Relaxed structures: Sn2S3Se

In Sn2S3Se, a fraction x of the Se atoms was replaced by Te. Every composition used one cell of 12 atoms with 2 of these sites, and the atoms and the lattice relaxed.

Sn2S3Se (P-3m1), relaxed in optPBE-vdW (VASP):
{"group": "P-3m1", "cell": {"a": 7.535, "c": 6.141}, "sites": [["S", "6i", 0.1667, 0.3335, 0.2399], ["Se", "2d", "1/3", "2/3", 0.7315], ["Sn", "1a", 0, 0, 0], ["Sn", "3e", 0, 0.5, 0]]}

Sn4S6TeSe (P3m1), relaxed in r2SCAN+D3(BJ) (our DFT code):
{"group": "P3m1", "cell": {"a": 7.469, "c": 6.172}, "sites": [["S", "3d", 0.1676, 0.3352, 0.7639], ["S", "3d", 0.5009, 0.0017, 0.2297], ["Se", "1c", "2/3", "1/3", 0.7341], ["Sn", "1b", "1/3", "2/3", 0.0004], ["Sn", "3d", 0.3353, 0.1676, 0.9961], ["Te", "1a", 0, 0, 0.2965]]}

Sn4S6TeSe (P3m1), relaxed in rVV10 (our DFT code):
{"group": "P3m1", "cell": {"a": 7.65, "c": 6.008}, "sites": [["S", "3d", 0.1683, 0.3366, 0.7525], ["S", "3d", 0.501, 0.0019, 0.2412], ["Se", "1c", "2/3", "1/3", 0.7205], ["Sn", "1b", "1/3", "2/3", 0.0023], ["Sn", "3d", 0.3357, 0.1678, 0.9956], ["Te", "1a", 0, 0, 0.3093]]}

Sn4S6TeSe (P3m1), relaxed in optPBE-vdW (VASP):
{"group": "P3m1", "cell": {"a": 7.607, "c": 6.248}, "sites": [["S", "3d", 0.1676, 0.3351, 0.7624], ["S", "3d", 0.5008, 0.0015, 0.2309], ["Se", "1c", "2/3", "1/3", 0.7324], ["Sn", "1b", "1/3", "2/3", 0.0001], ["Sn", "3d", 0.3352, 0.1676, 0.9963], ["Te", "1a", 0, 0, 0.2985]]}

Sn2S3Te (P-3m1), relaxed in r2SCAN+D3(BJ) (our DFT code):
{"group": "P-3m1", "cell": {"a": 7.538, "c": 6.264}, "sites": [["S", "6i", 0.1666, 0.3332, 0.2275], ["Sn", "1a", 0, 0, 0], ["Sn", "3e", 0, 0.5, 0], ["Te", "2d", "1/3", "2/3", 0.7036]]}

Sn2S3Te (P-3m1), relaxed in rVV10 (our DFT code):
{"group": "P-3m1", "cell": {"a": 7.726, "c": 6.078}, "sites": [["S", "6i", 0.1661, 0.3322, 0.2398], ["Sn", "1a", 0, 0, 0], ["Sn", "3e", 0, 0.5, 0], ["Te", "2d", "1/3", "2/3", 0.6893]]}

Sn2S3Te (P-3m1), relaxed in optPBE-vdW (VASP):
{"group": "P-3m1", "cell": {"a": 7.679, "c": 6.323}, "sites": [["S", "6i", 0.1665, 0.333, 0.2297], ["Sn", "1a", 0, 0, 0], ["Sn", "3e", 0, 0.5, 0], ["Te", "2d", "1/3", "2/3", 0.7013]]}
